Computed properties of CaHfNi2C2 (P-4m2)

The starting structure is that of GdCoC (P4_2/mmc), with Gd replaced by equal parts of Ca and Hf and Co replaced by Ni in one ordered arrangement.

LDA: plane-wave DFT (our DFT code), gave the structure
PET-OMat-S: machine-learned potential, relaxed for itself
AM05: plane-wave DFT (VASP), relaxed for itself

Computing times, on virtual CPUs of a shared Intel Xeon (Granite Rapids) server
Method | k-points | One run
LDA (our DFT code) | 10×10×6 | 34 s on 1 CPU
AM05 (VASP) | 10×10×6 | not given
r2SCAN (our DFT code) | 10×10×6 | 6.2 min on 1 CPU
PET-OMat-S | n/a | under 1 s on 1 CPU
One run is the wall time to compute the 6-atom cell from scratch, at fixed geometry with those k-points, plus any analysis of its bands, orbitals and charges, which differs between methods.

The density of states is a broadened average over interpolated bands, and can be 20% or more from the value at the Fermi level itself. The properties listed below are for a state with no moment on Ni. The formation energy's elemental references include diamond-cubic C.

The crystal is tetragonal (P-4m2). Its primitive cell in extended XYZ format, in Å:
6
Lattice="-3.5283 0 0 0 -3.5283 0 0 0 6.56" pbc="T T T"
C -1.764 0 1.419
C 0 -1.764 5.141
Ca 0 0 3.28
Ni -1.764 -1.764 5.221
Ni -1.764 -1.764 1.339
Hf 0 0 0

Property | LDA | PET-OMat-S | AM05
Formation energy (eV/atom) | −0.321 | −0.284 | −0.275
Volume per atom (Å³) | 13.61 | 14.55 | 14.01
Bulk modulus (GPa) | 146 | 126 | n/a
Density of states at E_F (states/eV per atom) | 0.47 | n/a | 0.49
Shear modulus (GPa) | 63 | 47 | n/a
Highest phonon at Γ (cm⁻¹) | 926 | 848 | n/a

It has no band gap in LDA.

At 0 K, LDA finds no imaginary vibration at the zone centre.